Relaxed structures: AgIn4SbSe8

One point defect at a time was put into AgIn4SbSe8: Se vacancy (next to 1 Ag and 3 In); Se vacancy (next to 3 In and 1 Sb); Sb-on-In antisite (4-fold site). The perfect cell has 28 atoms. Its lattice was held, and the atoms relaxed.

AgIn4SbSe8 (R3m), relaxed in r2SCAN:
{"group": "R3m", "cell": {"a": 8.151, "c": 19.858}, "sites": [["Ag", "3a", 0, 0, 0.9996], ["In", "3a", 0, 0, 0.7514], ["In", "9b", 0.0142, 0.5071, 0.8746], ["Sb", "3a", 0, 0, 0.3663], ["Se", "3a", 0, 0, 0.1313], ["Se", "3a", 0, 0, 0.6152], ["Se", "9b", 0.0147, 0.5073, 0.1307], ["Se", "9b", 0.1747, 0.3493, 0.9526]]}

AgIn4SbSe8 (R3m), relaxed in PBEsol:
{"group": "R3m", "cell": {"a": 8.106, "c": 19.647}, "sites": [["Ag", "3a", 0, 0, 0.9995], ["In", "3a", 0, 0, 0.7508], ["In", "9b", 0.0152, 0.5076, 0.8752], ["Sb", "3a", 0, 0, 0.3676], ["Se", "3a", 0, 0, 0.1307], ["Se", "3a", 0, 0, 0.6141], ["Se", "9b", 0.0164, 0.5082, 0.1303], ["Se", "9b", 0.1728, 0.3456, 0.9529]]}

A neutral Se vacancy (next to 1 Ag and 3 In) in AgIn4SbSe8 (R3m), 28-atom cell, relaxed in r2SCAN:
27
Lattice="-8.1511 0 0 4.0755 7.059 0 4.0755 2.353 -13.2387" pbc="T T T"
Ag -4.076 2.353 -13.222
Se 4.076 7.059 -12.425
Se -1.936 3.588 -12.223
Se 1.936 3.588 -12.223
Se 0 6.941 -12.223
In 0 2.242 -10.874
In -2.134 5.938 -10.874
In 2.134 5.938 -10.874
Se 4.076 4.767 -9.238
Se 2.09 8.205 -9.238
Se 6.061 8.205 -9.238
In -4.076 2.353 -8.155
Sb 4.076 7.059 -7.416
Ag 0 4.706 -6.002
Se 0 2.193 -5.72
Se -2.176 5.963 -5.72
Se 2.176 5.963 -5.72
Se -4.076 2.353 -5.498
In -6.197 1.128 -4.133
In -1.954 1.128 -4.133
In -4.076 4.803 -4.133
Se -2.152 3.464 -2.598
Se 2.152 3.464 -2.598
Se 4.076 7.059 -2.595
Se 0 7.191 -2.598
In 0 4.706 -1.886
Sb -4.076 2.353 -0.631

A neutral Se vacancy (next to 1 Ag and 3 In) in AgIn4SbSe8 (R3m), 28-atom cell, relaxed in PBEsol:
27
Lattice="-8.1056 0 0 4.0528 7.0196 0 4.0528 2.3399 -13.0981" pbc="T T T"
Ag -4.053 2.34 -13.052
Se 4.053 7.02 -12.348
Se -1.951 3.553 -12.088
Se 1.951 3.553 -12.088
Se 0 6.932 -12.088
In 0 2.212 -10.799
In -2.138 5.914 -10.799
In 2.138 5.914 -10.799
Se 4.053 4.758 -9.147
Se 2.094 8.151 -9.147
Se 6.012 8.151 -9.147
In -4.053 2.34 -8.06
Sb 4.053 7.02 -7.389
Se 0 2.194 -5.662
Ag 0 4.68 -5.684
Se -2.152 5.922 -5.662
Se 2.152 5.922 -5.662
Se -4.053 2.34 -5.425
In -6.178 1.113 -4.099
In -1.927 1.113 -4.099
In -4.053 4.794 -4.099
Se -2.166 3.429 -2.561
Se 2.166 3.429 -2.561
Se 0 7.181 -2.561
Se 4.053 7.02 -2.527
In 0 4.68 -1.943
Sb -4.053 2.34 -0.646

A neutral Se vacancy (next to 3 In and 1 Sb) in AgIn4SbSe8 (R3m), 28-atom cell, relaxed in r2SCAN:
27
Lattice="-8.1511 0 0 4.0755 7.059 0 4.0755 2.353 -13.2387" pbc="T T T"
Se 1.661 3.747 -12.492
Se -2.124 3.7 -12.295
Se -0.19 7.048 -12.295
Se 3.916 7.151 -12.1
In -0.188 2.498 -10.783
In 1.818 5.973 -10.783
In -2.15 5.947 -10.729
Se -0.095 4.761 -9.284
Se 3.91 4.864 -9.172
Se 5.894 8.299 -9.172
Se 2.002 8.256 -9.112
In -4.201 2.425 -8.235
Sb 4.008 7.098 -7.238
Ag 0.385 4.484 -6.739
Se -1.959 5.837 -5.984
Se -3.986 2.301 -5.575
Se 0.156 2.195 -5.453
Se 2.253 5.827 -5.453
In -5.951 0.817 -4.295
In -3.683 4.745 -4.295
In -1.852 1.069 -3.851
Se 4.292 6.934 -2.597
Se -2.117 3.464 -2.53
Se 0.018 7.16 -2.53
In 0.579 4.372 -1.835
Sb -4.325 2.497 -0.747
Ag -0.209 0.121 -0.001

A neutral Se vacancy (next to 3 In and 1 Sb) in AgIn4SbSe8 (R3m), 28-atom cell, relaxed in PBEsol:
27
Lattice="-8.1056 0 0 4.0528 7.0196 0 4.0528 2.3399 -13.0981" pbc="T T T"
Ag 3.835 2.465 -13.086
Se 1.66 3.721 -12.377
Se -2.134 3.677 -12.184
Se -0.198 7.029 -12.184
Se 3.901 7.107 -11.988
In -0.188 2.494 -10.692
In 1.799 5.935 -10.692
In -2.129 5.909 -10.62
Se -0.09 4.732 -9.17
Se 3.884 4.854 -9.073
Se 5.844 8.249 -9.073
Se 2 8.205 -9.026
In -4.181 2.414 -8.138
Sb 3.971 7.067 -7.177
Ag 0.359 4.472 -6.643
Se -1.931 5.794 -5.943
Se -3.945 2.278 -5.486
Se 0.158 2.209 -5.385
Se 2.219 5.778 -5.385
In -5.919 0.805 -4.25
In -3.657 4.723 -4.25
In -1.84 1.062 -3.81
Se -2.093 3.445 -2.472
Se 4.271 6.894 -2.55
Se 0.023 7.109 -2.472
In 0.612 4.327 -1.777
Sb -4.306 2.486 -0.801

A neutral Sb-on-In antisite (4-fold site) in AgIn4SbSe8 (R3m), 28-atom cell, relaxed in r2SCAN:
28
Lattice="-8.1511 0 0 4.0755 7.059 0 4.0755 2.353 -13.2387" pbc="T T T"
Ag -4.076 2.353 -13.233
Se -1.941 3.586 -12.35
Se 1.941 3.586 -12.35
Se 0 6.947 -12.35
Se 4.076 7.059 -12.199
In 0 2.469 -10.828
In -1.938 5.825 -10.828
In 1.938 5.825 -10.828
Se 0 4.706 -9.271
Se 4.076 4.825 -9.309
Se 2.141 8.176 -9.309
Se 6.01 8.176 -9.309
Sb -4.076 2.353 -8.393
Sb 4.076 7.059 -7.207
Ag 0 4.706 -6.651
Se 0 2.227 -5.665
Se -2.147 5.946 -5.665
Se 2.147 5.946 -5.665
Se -4.076 2.353 -5.293
In -6.176 1.14 -4.057
In -1.975 1.14 -4.057
In -4.076 4.778 -4.057
Se 4.076 7.059 -2.6
Se -2.077 3.507 -2.539
Se 2.077 3.507 -2.539
Se 0 7.105 -2.539
In 0 4.706 -1.585
Sb -4.076 2.353 -0.726

A neutral Sb-on-In antisite (4-fold site) in AgIn4SbSe8 (R3m), 28-atom cell, relaxed in PBEsol:
28
Lattice="-8.1056 0 0 4.0528 7.0196 0 4.0528 2.3399 -13.0981" pbc="T T T"
Ag -4.053 2.34 -13.079
Se -1.95 3.554 -12.211
Se 1.95 3.554 -12.211
Se 0 6.931 -12.211
Se 4.053 7.02 -12.054
In 0 2.457 -10.705
In -1.925 5.791 -10.705
In 1.925 5.791 -10.705
Se 4.053 4.824 -9.171
Se 2.151 8.117 -9.171
Se 5.954 8.117 -9.171
Se 0 4.68 -9.146
Sb -4.053 2.34 -8.247
Sb 4.053 7.02 -7.192
Ag 0 4.68 -6.56
Se 0 2.242 -5.618
Se -2.111 5.899 -5.618
Se 2.111 5.899 -5.618
Se -4.053 2.34 -5.286
In -6.159 1.124 -4.044
In -1.947 1.124 -4.044
In -4.053 4.772 -4.044
Se 4.053 7.02 -2.555
Se -2.085 3.476 -2.529
Se 2.085 3.476 -2.529
Se 0 7.088 -2.529
In 0 4.68 -1.58
Sb -4.053 2.34 -0.734
